Relaxed structures: PtPdGeSi

A uniaxial stress strained PtPdGeSi along [001]. Positive strain is tensile. Indices refer to the conventional cell of the ordered crystal (Pmc21). The atoms and the rest of the lattice relaxed, so that the only stress is the imposed one.

PtPdGeSi (Pmc21), relaxed in r2SCAN (VASP):
{"group": "Pmc2_1", "cell": {"a": 3.592, "b": 6.137, "c": 5.668}, "sites": [["Ge", "2a", 0, 0.3318, 0.1812], ["Pd", "2b", 0.5, 0.4393, 0.5027], ["Pt", "2a", 0, 0.0555, 0.5014], ["Si", "2b", 0.5, 0.1659, 0.8147]]}

PtPdGeSi (Pmc21), -0.8% uniaxial strain along [001], relaxed in r2SCAN (VASP):
{"group": "Pmc2_1", "cell": {"a": 3.604, "b": 6.15, "c": 5.623}, "sites": [["Ge", "2a", 0, 0.3322, 0.1807], ["Pd", "2b", 0.5, 0.4391, 0.5024], ["Pt", "2a", 0, 0.0558, 0.502], ["Si", "2b", 0.5, 0.1655, 0.8149]]}

PtPdGeSi (Pmc21), -0.8% uniaxial strain along [001], relaxed in PBEsol (VASP):
{"group": "Pmc2_1", "cell": {"a": 3.597, "b": 6.099, "c": 5.588}, "sites": [["Ge", "2a", 0, 0.3348, 0.1796], ["Pd", "2b", 0.5, 0.4372, 0.4994], ["Pt", "2a", 0, 0.0579, 0.5049], ["Si", "2b", 0.5, 0.1649, 0.8161]]}

PtPdGeSi (Pmc21), +0.8% uniaxial strain along [001], relaxed in r2SCAN (VASP):
{"group": "Pmc2_1", "cell": {"a": 3.581, "b": 6.123, "c": 5.713}, "sites": [["Ge", "2a", 0, 0.3314, 0.1819], ["Pd", "2b", 0.5, 0.4394, 0.5029], ["Pt", "2a", 0, 0.0552, 0.5007], ["Si", "2b", 0.5, 0.1662, 0.8145]]}

PtPdGeSi (Pmc21), +0.8% uniaxial strain along [001], relaxed in PBEsol (VASP):
{"group": "Pmc2_1", "cell": {"a": 3.57, "b": 6.076, "c": 5.678}, "sites": [["Ge", "2a", 0, 0.3336, 0.1809], ["Pd", "2b", 0.5, 0.4378, 0.4995], ["Pt", "2a", 0, 0.0575, 0.5042], ["Si", "2b", 0.5, 0.166, 0.8154]]}

PtPdGeSi (Pmc21), +1.6% uniaxial strain along [001], relaxed in r2SCAN (VASP):
{"group": "Pmc2_1", "cell": {"a": 3.57, "b": 6.111, "c": 5.759}, "sites": [["Ge", "2a", 0, 0.331, 0.1826], ["Pd", "2b", 0.5, 0.4396, 0.5032], ["Pt", "2a", 0, 0.0548, 0.5], ["Si", "2b", 0.5, 0.1666, 0.8142]]}

PtPdGeSi (Pmc21), +1.6% uniaxial strain along [001], relaxed in PBEsol (VASP):
{"group": "Pmc2_1", "cell": {"a": 3.557, "b": 6.065, "c": 5.723}, "sites": [["Ge", "2a", 0, 0.333, 0.1815], ["Pd", "2b", 0.5, 0.4381, 0.4996], ["Pt", "2a", 0, 0.0573, 0.5038], ["Si", "2b", 0.5, 0.1664, 0.8151]]}

PtPdGeSi (Pmc21), +1.6% uniaxial strain along [001], other dimensions held, relaxed in r2SCAN (VASP):
{"group": "Pmc2_1", "cell": {"a": 3.592, "b": 6.137, "c": 5.759}, "sites": [["Ge", "2a", 0, 0.3315, 0.1832], ["Pd", "2b", 0.5, 0.4395, 0.5043], ["Pt", "2a", 0, 0.0541, 0.499], ["Si", "2b", 0.5, 0.1658, 0.8136]]}

PtPdGeSi (Pmc21), +1.6% uniaxial strain along [001], other dimensions held, relaxed in PBEsol (VASP):
{"group": "Pmc2_1", "cell": {"a": 3.583, "b": 6.089, "c": 5.723}, "sites": [["Ge", "2a", 0, 0.3337, 0.1821], ["Pd", "2b", 0.5, 0.438, 0.5007], ["Pt", "2a", 0, 0.0565, 0.5028], ["Si", "2b", 0.5, 0.1654, 0.8144]]}
